Relaxed structures: ReSTe

In ReSTe, every Re atom was replaced by Sn or Pt. Each began in the structure of ReSTe, and the atoms and the lattice relaxed within its symmetry.

ReSTe (F-43m), relaxed in TM (VASP):
{"group": "F-43m", "cell": {"a": 10.029}, "sites": [["Re", "16e", 0.0977, 0.0977, 0.0977], ["S", "16e", 0.1308, 0.1308, 0.8692], ["Te", "16e", 0.1275, 0.1275, 0.3725]]}

ReSTe (F-43m), relaxed in HSE06 (our DFT code):
{"group": "F-43m", "cell": {"a": 10.073}, "sites": [["Re", "16e", 0.0973, 0.0973, 0.0973], ["S", "16e", 0.1285, 0.1285, 0.8715], ["Te", "16e", 0.1279, 0.1279, 0.3721]]}

SnSTe (F-43m), relaxed in r2SCAN (our DFT code):
{"group": "F-43m", "cell": {"a": 11.209}, "sites": [["S", "16e", 0.1135, 0.1135, 0.8865], ["Sn", "16e", 0.1185, 0.1185, 0.1185], ["Te", "16e", 0.1181, 0.1181, 0.3819]]}

SnSTe (F-43m), relaxed in revTPSS (VASP):
{"group": "F-43m", "cell": {"a": 11.11}, "sites": [["S", "16e", 0.1159, 0.1159, 0.8841], ["Sn", "16e", 0.1185, 0.1185, 0.1185], ["Te", "16e", 0.1149, 0.1149, 0.3851]]}

SnSTe (F-43m), relaxed in TM (VASP):
{"group": "F-43m", "cell": {"a": 11.027}, "sites": [["S", "16e", 0.1164, 0.1164, 0.8836], ["Sn", "16e", 0.1187, 0.1187, 0.1187], ["Te", "16e", 0.1157, 0.1157, 0.3843]]}

SnSTe (F-43m), relaxed in HSE06 (our DFT code):
{"group": "F-43m", "cell": {"a": 11.172}, "sites": [["S", "16e", 0.1371, 0.1371, 0.1371], ["Sn", "16e", 0.1313, 0.1313, 0.3687], ["Te", "16e", 0.1312, 0.1312, 0.6312]]}

PtSTe (F-43m), relaxed in r2SCAN (our DFT code):
{"group": "F-43m", "cell": {"a": 10.653}, "sites": [["Pt", "16e", 0.1186, 0.1186, 0.1186], ["S", "16e", 0.1081, 0.1081, 0.8919], ["Te", "16e", 0.1315, 0.1315, 0.3685]]}

PtSTe (F-43m), relaxed in revTPSS (VASP):
{"group": "F-43m", "cell": {"a": 10.612}, "sites": [["Pt", "16e", 0.1186, 0.1186, 0.1186], ["S", "16e", 0.1085, 0.1085, 0.8915], ["Te", "16e", 0.1316, 0.1316, 0.3684]]}

PtSTe (F-43m), relaxed in TM (VASP):
{"group": "F-43m", "cell": {"a": 10.536}, "sites": [["Pt", "16e", 0.1314, 0.1314, 0.3686], ["S", "16e", 0.14, 0.14, 0.14], ["Te", "16e", 0.1194, 0.1194, 0.6194]]}

PtSTe (F-43m), relaxed in HSE06 (our DFT code):
{"group": "F-43m", "cell": {"a": 10.627}, "sites": [["Pt", "16e", 0.1184, 0.1184, 0.1184], ["S", "16e", 0.1073, 0.1073, 0.8927], ["Te", "16e", 0.1324, 0.3676, 0.1324]]}

SnSTe (F-43m), held on the lattice of ReSTe, relaxed in r2SCAN (our DFT code):
{"group": "F-43m", "cell": {"a": 10.136}, "sites": [["S", "16e", 0.1212, 0.1212, 0.1212], ["Sn", "16e", 0.1307, 0.1307, 0.3693], ["Te", "16e", 0.1415, 0.1415, 0.6415]]}

SnSTe (F-43m), held on the lattice of ReSTe, relaxed in PBEsol (our DFT code):
{"group": "F-43m", "cell": {"a": 10.028}, "sites": [["S", "16e", 0.1332, 0.1332, 0.8668], ["Sn", "16e", 0.1185, 0.1185, 0.1185], ["Te", "16e", 0.106, 0.106, 0.394]]}

SnSTe (F-43m), held on the lattice of ReSTe, relaxed in revTPSS (VASP):
{"group": "F-43m", "cell": {"a": 10.053}, "sites": [["S", "16e", 0.1336, 0.1336, 0.8664], ["Sn", "16e", 0.1186, 0.1186, 0.1186], ["Te", "16e", 0.106, 0.106, 0.394]]}

SnSTe (F-43m), held on the lattice of ReSTe, relaxed in TM (VASP):
{"group": "F-43m", "cell": {"a": 10.03}, "sites": [["S", "16e", 0.1174, 0.1174, 0.1174], ["Sn", "16e", 0.1314, 0.1314, 0.3686], ["Te", "16e", 0.1435, 0.3565, 0.8565]]}

SnSTe (F-43m), held on the lattice of ReSTe, relaxed in HSE06 (our DFT code):
{"group": "F-43m", "cell": {"a": 10.073}, "sites": [["S", "16e", 0.1291, 0.1291, 0.8709], ["Sn", "16e", 0.1193, 0.1193, 0.1193], ["Te", "16e", 0.1085, 0.1085, 0.3915]]}
